Relaxed structures: Mg4NiRh

Biaxial strain was applied to Mg4NiRh in the (010) plane. Positive strain is tensile. Indices refer to the conventional cell of the ordered crystal (P2/m). On the tetragonal axes of the simpler crystal in which Ni and Rh aren't told apart, (010) is of the type {110}. The atoms and the rest of the lattice relaxed, so that the only stress is the imposed one.

Mg4NiRh (Cmmm), relaxed in PBEsol (our DFT code):
{"group": "Cmmm", "cell": {"a": 4.323, "b": 10.75, "c": 4.321}, "sites": [["Mg", "4i", 0, 0.36, 0], ["Mg", "4j", 0, 0.141, 0.5], ["Ni", "2a", 0, 0, 0], ["Rh", "2c", 0, 0.5, 0.5]]}

Mg4NiRh (Cmmm), relaxed in LDA (VASP):
{"group": "Cmmm", "cell": {"a": 4.272, "b": 10.63, "c": 4.273}, "sites": [["Mg", "4i", 0, 0.3601, 0], ["Mg", "4j", 0, 0.141, 0.5], ["Ni", "2a", 0, 0, 0], ["Rh", "2c", 0, 0.5, 0.5]]}

Mg4NiRh (started in Cmmm), relaxed in r2SCAN-L (VASP):
{"group": "P2/m", "cell": {"a": 4.36, "b": 4.359, "c": 5.676, "beta": 112.56}, "sites": [["Mg", "2m", 0.358, 0, 0.7149], ["Mg", "2n", 0.1432, 0.5, 0.2873], ["Ni", "1a", 0, 0, 0], ["Rh", "1e", 0.5, 0.5, 0]]}

Mg4NiRh (Cmmm), relaxed in HSE06 (our DFT code):
{"group": "Cmmm", "cell": {"a": 4.334, "b": 10.733, "c": 4.355}, "sites": [["Mg", "4i", 0, 0.3612, 0], ["Mg", "4j", 0, 0.1404, 0.5], ["Ni", "2a", 0, 0, 0], ["Rh", "2c", 0, 0.5, 0.5]]}

Mg4NiRh (started in Cmmm), relaxed in HISS (our DFT code):
{"group": "P2/m", "cell": {"a": 4.326, "b": 4.35, "c": 5.782, "beta": 111.94}, "sites": [["Mg", "2m", 0.362, 0, 0.7241], ["Mg", "2n", 0.1396, 0.5, 0.2793], ["Ni", "1a", 0, 0, 0], ["Rh", "1e", 0.5, 0.5, 0]]}

Mg4NiRh (Cmmm), -1% biaxial strain in the (010) plane, relaxed in r2SCAN (our DFT code):
{"group": "P2/m", "cell": {"a": 4.314, "b": 4.382, "c": 5.677, "beta": 112.31}, "sites": [["Mg", "2m", 0.3588, 0, 0.7175], ["Mg", "2n", 0.1427, 0.5, 0.2858], ["Ni", "1a", 0, 0, 0], ["Rh", "1e", 0.5, 0.5, 0]]}

Mg4NiRh (Cmmm), -1% biaxial strain in the (010) plane, relaxed in PBEsol (our DFT code):
{"group": "P2/m", "cell": {"a": 4.284, "b": 4.355, "c": 5.724, "beta": 111.95}, "sites": [["Mg", "2m", 0.3594, 0, 0.7186], ["Mg", "2n", 0.1422, 0.5, 0.2846], ["Ni", "1a", 0, 0, 0], ["Rh", "1e", 0.5, 0.5, 0]]}

Mg4NiRh (Cmmm), -1% biaxial strain in the (010) plane, relaxed in r2SCAN-L (VASP):
{"group": "P2/m", "cell": {"a": 4.314, "b": 4.386, "c": 5.622, "beta": 112.52}, "sites": [["Mg", "2m", 0.3576, 0, 0.714], ["Mg", "2n", 0.1441, 0.5, 0.2894], ["Ni", "1a", 0, 0, 0], ["Rh", "1e", 0.5, 0.5, 0]]}

Mg4NiRh (Cmmm), -1% biaxial strain in the (010) plane, relaxed in HSE06 (our DFT code):
{"group": "P2/m", "cell": {"a": 4.29, "b": 4.382, "c": 5.728, "beta": 111.97}, "sites": [["Mg", "2m", 0.3605, 0, 0.7211], ["Mg", "2n", 0.1415, 0.5, 0.283], ["Ni", "1a", 0, 0, 0], ["Rh", "1e", 0.5, 0.5, 0]]}

Mg4NiRh (Cmmm), -1% biaxial strain in the (010) plane, relaxed in HISS (our DFT code):
{"group": "P2/m", "cell": {"a": 4.283, "b": 4.376, "c": 5.725, "beta": 111.93}, "sites": [["Mg", "2m", 0.3614, 0, 0.7228], ["Mg", "2n", 0.1408, 0.5, 0.2815], ["Ni", "1a", 0, 0, 0], ["Rh", "1e", 0.5, 0.5, 0]]}

Mg4NiRh (Cmmm), -2% biaxial strain in the (010) plane, relaxed in r2SCAN (our DFT code):
{"group": "P2/m", "cell": {"a": 4.27, "b": 4.41, "c": 5.62, "beta": 112.31}, "sites": [["Mg", "2m", 0.3581, 0, 0.7161], ["Mg", "2n", 0.1439, 0.5, 0.2879], ["Ni", "1a", 0, 0, 0], ["Rh", "1e", 0.5, 0.5, 0]]}

Mg4NiRh (Cmmm), -2% biaxial strain in the (010) plane, relaxed in PBEsol (our DFT code):
{"group": "P2/m", "cell": {"a": 4.241, "b": 4.383, "c": 5.666, "beta": 111.95}, "sites": [["Mg", "2m", 0.3587, 0, 0.7173], ["Mg", "2n", 0.1433, 0.5, 0.2869], ["Ni", "1a", 0, 0, 0], ["Rh", "1e", 0.5, 0.5, 0]]}

Mg4NiRh (Cmmm), -2% biaxial strain in the (010) plane, relaxed in r2SCAN-L (VASP):
{"group": "P2/m", "cell": {"a": 4.27, "b": 4.416, "c": 5.566, "beta": 112.52}, "sites": [["Mg", "2m", 0.3569, 0, 0.7128], ["Mg", "2n", 0.1452, 0.5, 0.2917], ["Ni", "1a", 0, 0, 0], ["Rh", "1e", 0.5, 0.5, 0]]}

Mg4NiRh (Cmmm), -2% biaxial strain in the (010) plane, relaxed in HSE06 (our DFT code):
{"group": "P2/m", "cell": {"a": 4.247, "b": 4.403, "c": 5.67, "beta": 111.97}, "sites": [["Mg", "2m", 0.3597, 0, 0.7196], ["Mg", "2n", 0.1427, 0.5, 0.2853], ["Ni", "1a", 0, 0, 0], ["Rh", "1e", 0.5, 0.5, 0]]}

Mg4NiRh (Cmmm), -2% biaxial strain in the (010) plane, relaxed in HISS (our DFT code):
{"group": "P2/m", "cell": {"a": 4.239, "b": 4.397, "c": 5.667, "beta": 111.93}, "sites": [["Mg", "2m", 0.3606, 0, 0.7213], ["Mg", "2n", 0.142, 0.5, 0.2839], ["Ni", "1a", 0, 0, 0], ["Rh", "1e", 0.5, 0.5, 0]]}

Mg4NiRh (Cmmm), -3% biaxial strain in the (010) plane, relaxed in r2SCAN (our DFT code):
{"group": "P2/m", "cell": {"a": 4.226, "b": 4.437, "c": 5.562, "beta": 112.31}, "sites": [["Mg", "2m", 0.3574, 0, 0.7146], ["Mg", "2n", 0.1449, 0.5, 0.2901], ["Ni", "1a", 0, 0, 0], ["Rh", "1e", 0.5, 0.5, 0]]}

Mg4NiRh (Cmmm), -3% biaxial strain in the (010) plane, relaxed in PBEsol (our DFT code):
{"group": "P2/m", "cell": {"a": 4.197, "b": 4.411, "c": 5.608, "beta": 111.95}, "sites": [["Mg", "2m", 0.358, 0, 0.7159], ["Mg", "2n", 0.1445, 0.5, 0.2892], ["Ni", "1a", 0, 0, 0], ["Rh", "1e", 0.5, 0.5, 0]]}

Mg4NiRh (Cmmm), -3% biaxial strain in the (010) plane, relaxed in LDA (VASP):
{"group": "P2/m", "cell": {"a": 4.145, "b": 4.363, "c": 5.554, "beta": 111.89}, "sites": [["Mg", "2m", 0.3583, 0, 0.7165], ["Mg", "2n", 0.1444, 0.5, 0.289], ["Ni", "1a", 0, 0, 0], ["Rh", "1e", 0.5, 0.5, 0]]}

Mg4NiRh (Cmmm), -3% biaxial strain in the (010) plane, relaxed in r2SCAN-L (VASP):
{"group": "P2/m", "cell": {"a": 4.227, "b": 4.445, "c": 5.509, "beta": 112.52}, "sites": [["Mg", "2m", 0.3559, 0, 0.7112], ["Mg", "2n", 0.1462, 0.5, 0.2933], ["Ni", "1a", 0, 0, 0], ["Rh", "1e", 0.5, 0.5, 0]]}

Mg4NiRh (Cmmm), -3% biaxial strain in the (010) plane, relaxed in HSE06 (our DFT code):
{"group": "P2/m", "cell": {"a": 4.203, "b": 4.425, "c": 5.612, "beta": 111.97}, "sites": [["Mg", "2m", 0.359, 0, 0.718], ["Mg", "2n", 0.1439, 0.5, 0.2876], ["Ni", "1a", 0, 0, 0], ["Rh", "1e", 0.5, 0.5, 0]]}

Mg4NiRh (Cmmm), -3% biaxial strain in the (010) plane, relaxed in HISS (our DFT code):
{"group": "P2/m", "cell": {"a": 4.196, "b": 4.418, "c": 5.609, "beta": 111.93}, "sites": [["Mg", "2m", 0.3598, 0, 0.7197], ["Mg", "2n", 0.1432, 0.5, 0.2863], ["Ni", "1a", 0, 0, 0], ["Rh", "1e", 0.5, 0.5, 0]]}

Mg4NiRh (Cmmm), -3% biaxial strain in the (010) plane, other dimensions held, relaxed in r2SCAN (our DFT code):
{"group": "P2/m", "cell": {"a": 4.226, "b": 4.354, "c": 5.562, "beta": 112.31}, "sites": [["Mg", "2m", 0.3569, 0, 0.7136], ["Mg", "2n", 0.1451, 0.5, 0.2904], ["Ni", "1a", 0, 0, 0], ["Rh", "1e", 0.5, 0.5, 0]]}

Mg4NiRh (Cmmm), -3% biaxial strain in the (010) plane, other dimensions held, relaxed in PBEsol (our DFT code):
{"group": "P2/m", "cell": {"a": 4.197, "b": 4.325, "c": 5.608, "beta": 111.95}, "sites": [["Mg", "2m", 0.3573, 0, 0.7146], ["Mg", "2n", 0.1447, 0.5, 0.2896], ["Ni", "1a", 0, 0, 0], ["Rh", "1e", 0.5, 0.5, 0]]}

Mg4NiRh (Cmmm), -3% biaxial strain in the (010) plane, other dimensions held, relaxed in r2SCAN-L (VASP):
{"group": "P2/m", "cell": {"a": 4.227, "b": 4.357, "c": 5.509, "beta": 112.52}, "sites": [["Mg", "2m", 0.3556, 0, 0.7102], ["Mg", "2n", 0.1464, 0.5, 0.2938], ["Ni", "1a", 0, 0, 0], ["Rh", "1e", 0.5, 0.5, 0]]}

Mg4NiRh (Cmmm), -3% biaxial strain in the (010) plane, other dimensions held, relaxed in HSE06 (our DFT code):
{"group": "P2/m", "cell": {"a": 4.203, "b": 4.356, "c": 5.612, "beta": 111.97}, "sites": [["Mg", "2m", 0.3585, 0, 0.7171], ["Mg", "2n", 0.144, 0.5, 0.2878], ["Ni", "1a", 0, 0, 0], ["Rh", "1e", 0.5, 0.5, 0]]}

Mg4NiRh (Cmmm), -3% biaxial strain in the (010) plane, other dimensions held, relaxed in HISS (our DFT code):
{"group": "P2/m", "cell": {"a": 4.196, "b": 4.35, "c": 5.609, "beta": 111.93}, "sites": [["Mg", "2m", 0.3593, 0, 0.7187], ["Mg", "2n", 0.1433, 0.5, 0.2865], ["Ni", "1a", 0, 0, 0], ["Rh", "1e", 0.5, 0.5, 0]]}
